Relaxed structures: Pb3Zr2O7

Hydrostatic pressure was applied to Pb3Zr2O7. The atoms and the lattice relaxed at each pressure.

Pb3Zr2O7 (I4/mmm), unstable to distortion according to a learned potential, relaxed in r2SCAN (our DFT code):
{"group": "I4/mmm", "cell": {"a": 4.156, "c": 21.05}, "sites": [["O", "2a", 0, 0, 0], ["O", "4e", 0, 0, 0.1998], ["O", "8g", 0, 0.5, 0.097], ["Pb", "2b", 0, 0, 0.5], ["Pb", "4e", 0, 0, 0.3103], ["Zr", "4e", 0, 0, 0.0989]]}

Pb3Zr2O7 (I4/mmm), unstable to distortion according to a learned potential, relaxed in revPBE (our DFT code):
{"group": "I4/mmm", "cell": {"a": 4.209, "c": 21.345}, "sites": [["O", "2a", 0, 0, 0], ["O", "4e", 0, 0, 0.199], ["O", "8g", 0, 0.5, 0.0971], ["Pb", "2b", 0, 0, 0.5], ["Pb", "4e", 0, 0, 0.3103], ["Zr", "4e", 0, 0, 0.0987]]}

Pb3Zr2O7 (I4/mmm), at 3 GPa, relaxed in r2SCAN (our DFT code):
{"group": "I4/mmm", "cell": {"a": 4.129, "c": 20.912}, "sites": [["O", "2a", 0, 0, 0], ["O", "4e", 0, 0, 0.2002], ["O", "8g", 0, 0.5, 0.0969], ["Pb", "2b", 0, 0, 0.5], ["Pb", "4e", 0, 0, 0.3105], ["Zr", "4e", 0, 0, 0.099]]}

Pb3Zr2O7 (I4/mmm), at 3 GPa, relaxed in PBEsol (Quantum ESPRESSO):
{"group": "I4/mmm", "cell": {"a": 4.111, "c": 20.778}, "sites": [["O", "2a", 0, 0, 0], ["O", "4e", 0, 0, 0.2004], ["O", "8g", 0, 0.5, 0.0968], ["Pb", "2b", 0, 0, 0.5], ["Pb", "4e", 0, 0, 0.3112], ["Zr", "4e", 0, 0, 0.0993]]}

Pb3Zr2O7 (I4/mmm), at 3 GPa, relaxed in revPBE (our DFT code):
{"group": "I4/mmm", "cell": {"a": 4.177, "c": 21.184}, "sites": [["O", "2a", 0, 0, 0], ["O", "4e", 0, 0, 0.1994], ["O", "8g", 0, 0.5, 0.097], ["Pb", "2b", 0, 0, 0.5], ["Pb", "4e", 0, 0, 0.3105], ["Zr", "4e", 0, 0, 0.0989]]}

Pb3Zr2O7 (I4/mmm), at 6 GPa, relaxed in r2SCAN (our DFT code):
{"group": "I4/mmm", "cell": {"a": 4.104, "c": 20.785}, "sites": [["O", "2a", 0, 0, 0], ["O", "4e", 0, 0, 0.2005], ["O", "8g", 0, 0.5, 0.0967], ["Pb", "2b", 0, 0, 0.5], ["Pb", "4e", 0, 0, 0.3108], ["Zr", "4e", 0, 0, 0.0992]]}

Pb3Zr2O7 (I4/mmm), at 6 GPa, relaxed in PBEsol (Quantum ESPRESSO):
{"group": "I4/mmm", "cell": {"a": 4.087, "c": 20.648}, "sites": [["O", "2a", 0, 0, 0], ["O", "4e", 0, 0, 0.2008], ["O", "8g", 0, 0.5, 0.0966], ["Pb", "2b", 0, 0, 0.5], ["Pb", "4e", 0, 0, 0.3115], ["Zr", "4e", 0, 0, 0.0994]]}

Pb3Zr2O7 (I4/mmm), at 6 GPa, relaxed in revPBE (our DFT code):
{"group": "I4/mmm", "cell": {"a": 4.149, "c": 21.037}, "sites": [["O", "2a", 0, 0, 0], ["O", "4e", 0, 0, 0.1999], ["O", "8g", 0, 0.5, 0.0969], ["Pb", "2b", 0, 0, 0.5], ["Pb", "4e", 0, 0, 0.3108], ["Zr", "4e", 0, 0, 0.0991]]}

Pb3Zr2O7 (I4/mmm), at 12 GPa, relaxed in r2SCAN (our DFT code):
{"group": "I4/mmm", "cell": {"a": 4.061, "c": 20.554}, "sites": [["O", "2a", 0, 0, 0], ["O", "4e", 0, 0, 0.2012], ["O", "8g", 0, 0.5, 0.0964], ["Pb", "2b", 0, 0, 0.5], ["Pb", "4e", 0, 0, 0.3113], ["Zr", "4e", 0, 0, 0.0994]]}

Pb3Zr2O7 (I4/mmm), at 12 GPa, relaxed in PBEsol (Quantum ESPRESSO):
{"group": "I4/mmm", "cell": {"a": 4.043, "c": 20.415}, "sites": [["O", "2a", 0, 0, 0], ["O", "4e", 0, 0, 0.2015], ["O", "8g", 0, 0.5, 0.0962], ["Pb", "2b", 0, 0, 0.5], ["Pb", "4e", 0, 0, 0.312], ["Zr", "4e", 0, 0, 0.0997]]}

Pb3Zr2O7 (I4/mmm), at 12 GPa, relaxed in revPBE (our DFT code):
{"group": "I4/mmm", "cell": {"a": 4.099, "c": 20.776}, "sites": [["O", "2a", 0, 0, 0], ["O", "4e", 0, 0, 0.2006], ["O", "8g", 0, 0.5, 0.0966], ["Pb", "2b", 0, 0, 0.5], ["Pb", "4e", 0, 0, 0.3112], ["Zr", "4e", 0, 0, 0.0994]]}
